Orthorhombic Sr3CaPd4P4 from first principles

Sr3CaPd4P4 was derived from CaPtP (Pmc21) by replacing Pt by Pd, then replacing 75% of the Ca by Sr in an ordered pattern.

Method
Structure relaxed by r2SCAN in a DFT program. Relaxed separately: the hybrid HISS, PBEsol and the machine-learned potential MACE-MPA-0.

Computing times, on virtual CPUs of a shared AMD EPYC server
Method | k-points | One run
r2SCAN | 7×4×5 | 1.9 min on 1 CPU
PBEsol | 7×4×5 | 80 s on 1 CPU
HISS | 7×4×5 | 3.3 min on 6 CPUs
MACE-MPA-0 | n/a | under 1 s on 1 CPU
One run is the wall time to compute the 12-atom cell from scratch, at fixed geometry with those k-points, plus any analysis of its bands, orbitals and charges, which differs between methods.

The formation energy's elemental references include orthorhombic P. HISS tends to make a metal's bands too wide and its moments too large, so a GGA is often nearer to measurement. HISS is a doubly range-separated hybrid on PBE, with exact exchange only at middle range. The density of states is a broadened average over interpolated bands, and can be 20% or more from the value at the Fermi level itself. A review of the runs doubts the formation energy and shear modulus from HISS, as the cell's symmetry or starting geometry may have kept it from a lower structure.

Structure
The crystal is orthorhombic (Pmm2). Its primitive cell in POSCAR format:
Sr3CaPd4P4
1.0
4.3871 0 0
0 8.2449 0.0001
0 -0.0001 7.1407
P Sr Ca Pd
4 3 1 4
Direct
0.5 0.1203 0.7069
0.5 0.875 0.2136
0.5 0.375 0.207
0.5 0.6297 0.7069
0 0.1246 0.0421
0 0.375 0.5393
0 0.6254 0.0421
0 0.875 0.5425
0.5 0.1231 0.3769
0.5 0.875 0.8766
0.5 0.375 0.8701
0.5 0.6269 0.3769

Stability
At 0 K, PBEsol finds no imaginary vibration at the zone centre.

Properties
Property | r2SCAN | HISS | PBEsol | MACE-MPA-0
Formation energy (eV/atom) | −1.118 | n/a | −1.035 | −1.014
Volume per atom (Å³) | 21.52 | 21.47 | 20.94 | 21.69
Bulk modulus (GPa) | 82 | n/a | 84 | 75
Density of states within 0.4 eV of E_F (states/eV per atom) | 0.44 | 0.20 | 0.45 | n/a
Shear modulus (GPa) | 36 | n/a | 35 | 33
Debye temperature from elasticity (K) | 307 | n/a | 303 | 293

It has no band gap in r2SCAN, and the states at the Fermi level are mainly P p and Pd d. It has none in HISS either.